Relaxed structures: Y5Ru4Ni

Films of Y5Ru4Ni were cut with (110) or (101) faces. Each has the bulk's composition, and bare surfaces. Indices refer to the conventional cell of the ordered crystal (P4/mmm). On the cubic axes of the simpler crystal in which Ni and Ru aren't told apart, (110) is of the type {110} and (101) is of the type {510}. The in-plane lattice was held at the bulk's, and all atoms relaxed.

Y5Ru4Ni (P4/mmm), relaxed in PBEsol:
{"group": "P4/mmm", "cell": {"a": 3.36, "c": 16.663}, "sites": [["Ni", "1d", 0.5, 0.5, 0.5], ["Ru", "2h", 0.5, 0.5, 0.1005], ["Ru", "2h", 0.5, 0.5, 0.3042], ["Y", "1a", 0, 0, 0], ["Y", "2g", 0, 0, 0.2009], ["Y", "2g", 0, 0, 0.4002]]}

Y5Ru4Ni (P4/mmm), relaxed in r2SCAN+rVV10:
{"group": "P4/mmm", "cell": {"a": 3.384, "c": 16.775}, "sites": [["Ni", "1d", 0.5, 0.5, 0.5], ["Ru", "2h", 0.5, 0.5, 0.1006], ["Ru", "2h", 0.5, 0.5, 0.3043], ["Y", "1a", 0, 0, 0], ["Y", "2g", 0, 0, 0.2011], ["Y", "2g", 0, 0, 0.4003]]}

The (110) surface of Y5Ru4Ni (P4/mmm), 9.5 Å film, relaxed in r2SCAN:
40
Lattice="16.847 0 0 0 4.8047 0 0 0 20.1315" pbc="T T F"
Y 6.711 2.402 6.416
Y 10.136 2.402 6.416
Y 0 2.402 6.49
Y 3.375 2.402 6.478
Y 13.472 2.402 6.478
Ru 1.651 0 6.642
Ru 5.098 0 6.646
Ru 11.749 0 6.646
Ru 15.196 0 6.642
Ni 8.423 0 6.711
Ni 8.423 2.402 8.654
Ru 1.707 2.402 8.822
Ru 5.133 2.402 8.802
Ru 11.713 2.402 8.802
Ru 15.14 2.402 8.822
Y 0 0 8.899
Y 3.398 0 8.887
Y 6.753 0 8.884
Y 10.094 0 8.884
Y 13.449 0 8.887
Y 0 2.402 11.232
Y 3.398 2.402 11.245
Y 6.753 2.402 11.248
Y 10.094 2.402 11.248
Y 13.449 2.402 11.245
Ru 1.707 0 11.31
Ru 5.133 0 11.33
Ru 11.713 0 11.33
Ru 15.14 0 11.31
Ni 8.423 0 11.478
Ni 8.423 2.402 13.42
Ru 1.651 2.402 13.489
Ru 5.098 2.402 13.485
Ru 11.749 2.402 13.485
Ru 15.196 2.402 13.489
Y 0 0 13.641
Y 3.375 0 13.654
Y 6.711 0 13.716
Y 10.136 0 13.716
Y 13.472 0 13.654

The (110) surface of Y5Ru4Ni (P4/mmm), 9.5 Å film, relaxed in PBEsol:
40
Lattice="16.6626 0 0 0 4.752 0 0 0 20.1315" pbc="T T F"
Y 6.632 2.376 6.438
Y 10.031 2.376 6.438
Y 0 2.376 6.506
Y 3.334 2.376 6.498
Y 13.329 2.376 6.498
Ru 1.642 0 6.711
Ru 5.03 0 6.712
Ni 8.331 0 6.75
Ru 11.632 0 6.712
Ru 15.02 0 6.711
Ni 8.331 2.376 8.638
Ru 1.688 2.376 8.817
Ru 5.081 2.376 8.796
Ru 11.582 2.376 8.796
Ru 14.975 2.376 8.817
Y 0 0 8.919
Y 3.361 0 8.909
Y 6.685 0 8.9
Y 9.978 0 8.9
Y 13.302 0 8.909
Y 0 2.376 11.213
Y 3.361 2.376 11.222
Y 6.685 2.376 11.232
Y 9.978 2.376 11.232
Y 13.302 2.376 11.222
Ru 1.688 0 11.315
Ru 5.081 0 11.335
Ru 11.582 0 11.335
Ru 14.975 0 11.315
Ni 8.331 0 11.493
Ru 1.642 2.376 13.421
Ru 5.03 2.376 13.42
Ni 8.331 2.376 13.382
Ru 11.632 2.376 13.42
Ru 15.02 2.376 13.421
Y 0 0 13.626
Y 3.334 0 13.634
Y 13.329 0 13.634
Y 6.632 0 13.694
Y 10.031 0 13.694

The (110) surface of Y5Ru4Ni (P4/mmm), 9.5 Å film, relaxed in r2SCAN+rVV10:
40
Lattice="16.7759 0 0 0 4.7855 0 0 0 20.1315" pbc="T T F"
Y 6.686 2.393 6.416
Y 10.09 2.393 6.416
Y 0 2.393 6.493
Y 3.362 2.393 6.48
Y 13.414 2.393 6.48
Ru 1.647 0 6.655
Ru 5.077 0 6.658
Ni 8.388 0 6.719
Ru 11.699 0 6.658
Ru 15.129 0 6.655
Ni 8.388 2.393 8.66
Ru 1.7 2.393 8.827
Ru 5.113 2.393 8.808
Ru 11.663 2.393 8.808
Ru 15.076 2.393 8.827
Y 0 0 8.905
Y 3.386 0 8.893
Y 6.73 0 8.89
Y 10.046 0 8.89
Y 13.39 0 8.893
Y 0 2.393 11.226
Y 3.386 2.393 11.238
Y 6.73 2.393 11.242
Y 10.046 2.393 11.242
Y 13.39 2.393 11.238
Ru 1.7 0 11.305
Ru 5.113 0 11.324
Ru 11.663 0 11.324
Ru 15.076 0 11.305
Ni 8.388 0 11.471
Ni 8.388 2.393 13.412
Ru 1.647 2.393 13.477
Ru 5.077 2.393 13.474
Ru 11.699 2.393 13.474
Ru 15.129 2.393 13.477
Y 0 0 13.639
Y 3.362 0 13.651
Y 6.686 0 13.715
Y 10.09 0 13.715
Y 13.414 0 13.651

The (101) surface of Y5Ru4Ni (P4/mmm), 13.2 Å film, relaxed in r2SCAN:
40
Lattice="17.1861 0 0 0 3.3974 0 0 0 25.5243" pbc="T T F"
Y 9.357 0 6.614
Y 12.821 0 7.19
Ru 1.189 1.699 7.155
Ru 5.514 1.699 7.334
Y 16.2 0 7.599
Ni 7.966 1.699 7.99
Y 3.174 0 8.095
Ru 10.958 1.699 8.361
Ru 14.313 1.699 8.937
Y 6.159 0 9.29
Ru 0.593 1.699 9.424
Y 9.301 0 9.957
Ru 4.074 1.699 10.322
Y 12.51 0 10.56
Y 15.778 0 11.066
Ni 7.315 1.699 11.315
Y 1.961 0 11.535
Ru 10.563 1.699 11.926
Y 5.21 0 12.364
Ru 13.848 1.699 12.533
Ru 17.161 1.699 12.991
Y 8.613 0 13.161
Ru 3.26 1.699 13.599
Y 11.861 0 13.989
Ni 6.507 1.699 14.209
Y 15.231 0 14.459
Y 1.313 0 14.964
Ru 9.748 1.699 15.202
Y 4.521 0 15.567
Ru 13.229 1.699 16.1
Y 7.664 0 16.235
Ru 16.696 1.699 16.587
Ru 2.864 1.699 17.164
Y 10.649 0 17.429
Ni 5.856 1.699 17.534
Y 14.809 0 17.926
Ru 8.308 1.699 18.19
Y 1.002 0 18.334
Ru 12.634 1.699 18.369
Y 4.466 0 18.911

The (101) surface of Y5Ru4Ni (P4/mmm), 13.2 Å film, relaxed in PBEsol:
40
Lattice="16.9981 0 0 0 3.3602 0 0 0 25.5243" pbc="T T F"
Y 9.268 0 6.661
Y 12.689 0 7.242
Ru 1.166 1.68 7.187
Ru 5.434 1.68 7.408
Y 16.032 0 7.648
Ni 7.892 1.68 8.035
Y 3.119 0 8.141
Ru 10.845 1.68 8.41
Ru 14.153 1.68 8.984
Y 6.088 0 9.335
Ru 0.573 1.68 9.484
Y 9.195 0 9.988
Ru 4.015 1.68 10.346
Y 12.373 0 10.587
Y 15.606 0 11.078
Ni 7.239 1.68 11.341
Y 1.933 0 11.537
Ru 10.453 1.68 11.939
Y 5.149 0 12.364
Ru 13.698 1.68 12.542
Ru 16.971 1.68 12.982
Y 8.522 0 13.16
Ru 3.218 1.68 13.586
Y 11.738 0 13.988
Ni 6.432 1.68 14.183
Y 15.064 0 14.446
Y 1.298 0 14.937
Ru 9.656 1.68 15.179
Y 4.477 0 15.536
Ru 13.099 1.68 16.04
Y 7.583 0 16.19
Ru 16.517 1.68 16.54
Ru 2.827 1.68 17.114
Y 10.553 0 17.383
Ni 5.779 1.68 17.489
Y 14.638 0 17.877
Ru 8.237 1.68 18.116
Y 0.982 0 18.282
Ru 12.505 1.68 18.338
Y 4.403 0 18.863

The (101) surface of Y5Ru4Ni (P4/mmm), 13.2 Å film, relaxed in r2SCAN+rVV10:
40
Lattice="17.1138 0 0 0 3.3838 0 0 0 25.5243" pbc="T T F"
Y 9.308 0 6.626
Y 12.765 0 7.2
Ru 1.182 1.692 7.164
Ru 5.491 1.692 7.348
Y 16.131 0 7.61
Ni 7.932 1.692 8.014
Y 3.156 0 8.11
Ru 10.913 1.692 8.382
Ru 14.253 1.692 8.956
Y 6.131 0 9.306
Ru 0.593 1.692 9.441
Y 9.258 0 9.967
Ru 4.052 1.692 10.332
Y 12.456 0 10.564
Y 15.712 0 11.067
Ni 7.282 1.692 11.321
Y 1.95 0 11.539
Ru 10.52 1.692 11.93
Y 5.189 0 12.366
Ru 13.79 1.692 12.534
Ru 17.089 1.692 12.99
Y 8.575 0 13.158
Ru 3.245 1.692 13.594
Y 11.814 0 13.986
Ni 6.482 1.692 14.203
Y 15.166 0 14.457
Y 1.309 0 14.96
Ru 9.713 1.692 15.192
Y 4.507 0 15.557
Ru 13.172 1.692 16.084
Y 7.634 0 16.218
Ru 16.625 1.692 16.569
Ru 2.851 1.692 17.143
Y 10.609 0 17.415
Ni 5.832 1.692 17.511
Y 14.748 0 17.914
Ru 8.273 1.692 18.176
Y 1 0 18.324
Ru 12.583 1.692 18.36
Y 4.457 0 18.898
